W4S3Te5 (P3m1)

W4S3Te5 was modelled from Mo4S3Te5 (P3m1; itself made from MoTe2 by substitution) by replacing Mo by W.

rVV10: plane-wave DFT (our DFT code), gave the structure
HSE06: hybrid DFT (our DFT code), at the rVV10 geometry
LDA: plane-wave DFT (VASP), relaxed for itself

Computing times, on virtual CPUs of a shared Intel Xeon (Granite Rapids) server
Method | k-points | One run
rVV10 (our DFT code) | 10×10×1 | 2.1 min on 1 CPU
LDA (VASP) | 10×10×1 | not given
r2SCAN+rVV10 (VASP) | 10×10×1 | not given
HSE06 (our DFT code) | 6×6×1 | 1.9 min on 6 CPUs
One run is the wall time to compute the 12-atom cell from scratch, at fixed geometry with those k-points, plus any analysis of its bands, orbitals and charges, which differs between methods.

Spin-orbit coupling is left out of the properties listed below, though the crystal holds Te and W. The formation energy's elemental references include the S8 molecule. The geometry comes from the rVV10 functional, which tends to make lattice constants too large, by up to about 3%.

{"space_group": "P3m1 (No. 156)", "abc_angstrom": [3.445, 3.445, 27.104], "angles": [90, 90, 120], "sites": [["S", "1b", 0.3333, 0.6667, 0.1808], ["S", "1b", 0.3333, 0.6667, 0.6929], ["S", "1a", 0, 0, 0.9368], ["W", "1a", 0, 0, 0.1263], ["W", "1b", 0.3333, 0.6667, 0.3692], ["W", "1a", 0, 0, 0.6385], ["W", "1b", 0.3333, 0.6667, 0.8824], ["Te", "1a", 0, 0, 0.2992], ["Te", "1b", 0.3333, 0.6667, 0.0556], ["Te", "1a", 0, 0, 0.4389], ["Te", "1a", 0, 0, 0.8117], ["Te", "1b", 0.3333, 0.6667, 0.5678]]}

At 0 K, rVV10 finds no imaginary vibration at the zone centre.

Property | rVV10 | HSE06 | LDA
Band gap (eV) | 0.12 | 0.42 | 0.19
Formation energy (eV/atom) | −0.258 | n/a | −0.379
Volume per atom (Å³) | 23.21 | n/a | 21.22
Bulk modulus (GPa) | 49 | n/a | n/a